Monoclinic YTaO4 from first principles

YTaO4 was built from AlNbO4 (P21/c; itself made from SnO2 by substitution) by replacing Al by In, then replacing In by Y, then replacing Nb by Ta.

Structure relaxed by PBE in the program VASP. Also run on that structure: the hybrid HSE06@PBE (GPAW). Relaxed separately: the machine-learned potential SevenNet-0+D3(BJ).

Computing times, on virtual CPUs of a shared server
Method | k-points | One run
PBE (VASP) | 5×6×5 | not given
HSE06@PBE (GPAW) | 3×3×3 | 3.8 min on 4 CPUs
SevenNet-0+D3(BJ) | n/a | under 1 s on 1 CPU
One run is the wall time to compute the 12-atom cell from scratch, at fixed geometry with those k-points, plus any analysis of its bands, orbitals and charges, which differs between methods.

The crystal is monoclinic (P21/c). Its primitive cell in POSCAR format:
YTaO4
1.0
-2.0772 0 -5.5203
0 -4.9922 0
-5.8194 0 0.0069
O Y Ta
8 2 2
Direct
0.3235 0.1606 0.8805
0.1215 0.7144 0.1836
0.8785 0.2144 0.3164
0.6765 0.6606 0.6195
0.3235 0.3394 0.3805
0.1215 0.7856 0.6836
0.8785 0.2856 0.8164
0.6765 0.8394 0.1195
0.5 0.5 0
0.5 0 0.5
0 0.5 0.5
0 0 0

Y has 6 O at 2.22 to 2.37 Å; Ta has 6 O at 1.96 to 2.06 Å.

At 0 K, SevenNet-0+D3(BJ) finds it unstable, with imaginary vibration at the zone centre (down to 41i cm⁻¹).

Band gap (eV): PBE gives 2.73, HSE06@PBE gives 4.56
Formation energy (eV/atom): PBE gives −3.226, SevenNet-0+D3(BJ) gives −3.278
Volume per atom (Å³): PBE gives 13.37, SevenNet-0+D3(BJ) gives 13.27
Bulk modulus (GPa): SevenNet-0+D3(BJ) gives 176
Harmonic-mean electron mass (m_e): PBE gives 0.664
Harmonic-mean hole mass (m_e): PBE gives 3.52

In PBE the gap is direct; the valence edge is mainly O p; the conduction edge is mainly Ta d.

A sample of this composition has been made, with a cell that fits P2/c (Lepple et al., 2020).